Relaxed structures: Ti5Pt4Pd

Films of Ti5Pt4Pd with (110) faces were cut to different thicknesses. Each has the bulk's composition, and bare surfaces. The in-plane lattice was held at the bulk's, and all atoms relaxed.

The (110) surface of Ti5Pt4Pd (P4/mmm), 3.9 Å film, relaxed in r2SCAN:
20
Lattice="19.3927 0 0 0 3.9674 0 0 0 14.9676" pbc="T T F"
Ti 0 1.984 6.337
Ti 3.787 1.984 6.526
Ti 7.611 1.984 6.465
Ti 11.781 1.984 6.465
Ti 15.605 1.984 6.526
Pt 1.734 0 6.575
Pt 5.818 0 6.584
Pd 9.696 0 6.638
Pt 13.575 0 6.584
Pt 17.659 0 6.575
Pd 9.696 1.984 8.329
Ti 3.787 0 8.442
Ti 15.605 0 8.442
Pt 1.734 1.984 8.392
Pt 5.818 1.984 8.384
Pt 13.575 1.984 8.384
Pt 17.659 1.984 8.392
Ti 7.611 0 8.502
Ti 11.781 0 8.502
Ti 0 0 8.631

The (110) surface of Ti5Pt4Pd (P4/mmm), 3.9 Å film, relaxed in PBEsol:
20
Lattice="19.3154 0 0 0 3.9353 0 0 0 14.9676" pbc="T T F"
Ti 0 1.968 6.413
Ti 3.797 1.968 6.497
Ti 7.607 1.968 6.502
Ti 11.709 1.968 6.502
Ti 15.518 1.968 6.497
Pt 1.828 0 6.591
Pt 5.748 0 6.592
Pd 9.658 0 6.636
Pt 13.568 0 6.592
Pt 17.487 0 6.591
Pd 9.658 1.968 8.331
Pt 1.828 1.968 8.377
Pt 5.748 1.968 8.376
Pt 13.568 1.968 8.376
Pt 17.487 1.968 8.377
Ti 3.797 0 8.47
Ti 7.607 0 8.465
Ti 11.709 0 8.465
Ti 15.518 0 8.47
Ti 0 0 8.555

The (110) surface of Ti5Pt4Pd (P4/mmm), 5.9 Å film, relaxed in r2SCAN:
30
Lattice="19.3927 0 0 0 3.9674 0 0 0 16.9352" pbc="T T F"
Ti 0 1.984 6.249
Ti 3.646 1.984 6.217
Ti 15.747 1.984 6.217
Ti 7.202 1.984 6.4
Ti 12.191 1.984 6.4
Pt 1.813 0 6.53
Pt 5.478 0 6.534
Pt 13.914 0 6.534
Pt 17.58 0 6.53
Pd 9.696 0 6.641
Ti 0 0 8.468
Ti 3.745 0 8.468
Ti 7.799 0 8.468
Ti 11.594 0 8.468
Ti 15.648 0 8.468
Pt 2.023 1.984 8.468
Pt 5.843 1.984 8.468
Pd 9.696 1.984 8.468
Pt 13.55 1.984 8.468
Pt 17.37 1.984 8.468
Pd 9.696 0 10.295
Pt 1.813 0 10.405
Pt 5.478 0 10.401
Pt 13.914 0 10.401
Pt 17.58 0 10.405
Ti 7.202 1.984 10.535
Ti 12.191 1.984 10.535
Ti 0 1.984 10.686
Ti 3.646 1.984 10.718
Ti 15.747 1.984 10.718

The (110) surface of Ti5Pt4Pd (P4/mmm), 5.9 Å film, relaxed in PBEsol:
30
Lattice="19.3154 0 0 0 3.9353 0 0 0 16.9352" pbc="T T F"
Ti 0 1.968 6.372
Ti 3.768 1.968 6.374
Ti 15.547 1.968 6.374
Ti 7.383 1.968 6.481
Ti 11.933 1.968 6.481
Pt 1.881 0 6.553
Pt 5.671 0 6.575
Pd 9.658 0 6.616
Pt 13.644 0 6.575
Pt 17.434 0 6.553
Ti 0 0 8.468
Ti 3.773 0 8.468
Ti 7.747 0 8.468
Ti 11.568 0 8.468
Ti 15.543 0 8.468
Pt 1.894 1.968 8.468
Pt 5.728 1.968 8.468
Pd 9.658 1.968 8.468
Pt 13.588 1.968 8.468
Pt 17.422 1.968 8.468
Pd 9.658 0 10.319
Pt 1.881 0 10.382
Pt 5.671 0 10.36
Pt 13.644 0 10.36
Pt 17.434 0 10.382
Ti 7.383 1.968 10.454
Ti 11.933 1.968 10.454
Ti 0 1.968 10.564
Ti 3.768 1.968 10.562
Ti 15.547 1.968 10.562

The (110) surface of Ti5Pt4Pd (P4/mmm), 7.9 Å film, relaxed in r2SCAN:
40
Lattice="19.3927 0 0 0 3.9674 0 0 0 18.9029" pbc="T T F"
Ti 0 1.984 6.269
Ti 3.719 1.984 6.266
Ti 7.243 1.984 6.322
Ti 12.15 1.984 6.322
Ti 15.674 1.984 6.266
Pt 1.887 0 6.543
Pt 17.506 0 6.543
Pt 5.609 0 6.562
Pd 9.696 0 6.586
Pt 13.784 0 6.562
Ti 0 0 8.429
Ti 7.766 0 8.396
Ti 11.627 0 8.396
Pd 9.696 1.984 8.437
Ti 3.816 0 8.458
Ti 15.577 0 8.458
Pt 1.928 1.984 8.457
Pt 5.852 1.984 8.493
Pt 13.541 1.984 8.493
Pt 17.465 1.984 8.457
Pt 1.928 0 10.446
Pt 5.852 0 10.41
Pt 13.541 0 10.41
Pt 17.465 0 10.446
Ti 3.816 1.984 10.445
Ti 15.577 1.984 10.445
Pd 9.696 0 10.466
Ti 0 1.984 10.474
Ti 7.766 1.984 10.507
Ti 11.627 1.984 10.507
Pt 5.609 1.984 12.341
Pd 9.696 1.984 12.317
Pt 13.784 1.984 12.341
Pt 1.887 1.984 12.36
Pt 17.506 1.984 12.36
Ti 0 0 12.634
Ti 3.719 0 12.637
Ti 7.243 0 12.58
Ti 12.15 0 12.58
Ti 15.674 0 12.637

The (110) surface of Ti5Pt4Pd (P4/mmm), 7.9 Å film, relaxed in PBEsol:
40
Lattice="19.3154 0 0 0 3.9353 0 0 0 18.9029" pbc="T T F"
Ti 0 1.968 6.326
Ti 3.771 1.968 6.333
Ti 15.545 1.968 6.333
Ti 7.328 1.968 6.381
Ti 11.988 1.968 6.381
Pt 1.905 0 6.568
Pt 5.669 0 6.592
Pd 9.658 0 6.598
Pt 13.647 0 6.592
Pt 17.41 0 6.568
Ti 0 0 8.435
Ti 7.736 0 8.433
Ti 11.579 0 8.433
Pd 9.658 1.968 8.436
Ti 3.808 0 8.465
Ti 15.507 0 8.465
Pt 1.905 1.968 8.464
Pt 5.798 1.968 8.495
Pt 13.518 1.968 8.495
Pt 17.411 1.968 8.464
Pt 1.905 0 10.438
Pt 5.798 0 10.408
Pt 13.518 0 10.408
Pt 17.411 0 10.438
Ti 3.808 1.968 10.438
Ti 15.507 1.968 10.438
Pd 9.658 0 10.467
Ti 0 1.968 10.468
Ti 7.736 1.968 10.47
Ti 11.579 1.968 10.47
Pt 1.905 1.968 12.335
Pt 5.669 1.968 12.311
Pd 9.658 1.968 12.305
Pt 13.647 1.968 12.311
Pt 17.41 1.968 12.335
Ti 7.328 0 12.522
Ti 11.988 0 12.522
Ti 0 0 12.577
Ti 3.771 0 12.569
Ti 15.545 0 12.569
